Trigonal Pb2SiGeC4 from first principles

Pb2SiGeC4 was modelled from PbSiC2 (P63mc; itself made from SiC by substitution) by making a 1 + 1 superlattice of Si and Ge (0001) planes (on the ordered crystal's own axes).

Method
We optimised the atoms and lattice with plane-wave PBE in Quantum ESPRESSO, keeping the symmetry. We then ran G0W0@PBEsol (VASP) on the result. For comparison we relaxed it with the machine-learned potential PET-OMat-S.

Computing times, on virtual CPUs of a shared server
Method | k-points | One run
PBE (Quantum ESPRESSO) | 9×9×3 | not given
r2SCAN (GPAW) | 9×9×3 | 2.9 min on 2 CPUs
HSE06@PBE (GPAW) | 5×5×2 | 88 s on 2 CPUs
G0W0@PBEsol (VASP) | 4×4×1 | not given
PET-OMat-S | n/a | under 1 s on 1 CPU
One run is the wall time to compute the 8-atom cell from scratch, at fixed geometry with those k-points, plus any analysis of its bands, orbitals and charges, which differs between methods.

The G0W0@PBEsol gap is rough, as its k-mesh is coarse. Spin-orbit coupling is left out of the properties listed below, though the crystal holds Pb. The formation energy's elemental references include diamond-cubic C.

Structure
{"space_group": "P3m1 (No. 156)", "abc_angstrom": [3.454, 3.454, 11.506], "angles": [90, 90, 120], "sites": [["C", "1b", 0.3333, 0.6667, 0.7653], ["C", "1c", 0.6667, 0.3333, 0.2721], ["C", "1a", 0, 0, 0.4816], ["C", "1a", 0, 0, 0.9893], ["Ge", "1b", 0.3333, 0.6667, 0.9358], ["Si", "1c", 0.6667, 0.3333, 0.434], ["Pb", "1a", 0, 0, 0.6838], ["Pb", "1a", 0, 0, 0.19]]}

Stability
At 0 K, PET-OMat-S finds no imaginary vibration in a supercell of 32 atoms. In PBE it is unstable against its elements.

Properties
Property | Method and value
Band gap (eV) | PBE gives 0.35, G0W0@PBEsol gives 0.82
Formation energy (eV/atom) | PBE gives 0.945, PET-OMat-S gives 0.954
Volume per atom (Å³) | PBE gives 14.86, PET-OMat-S gives 14.92
Bulk modulus (GPa) | PET-OMat-S gives 124

In PBE the gap is direct; the valence edge is mainly C p.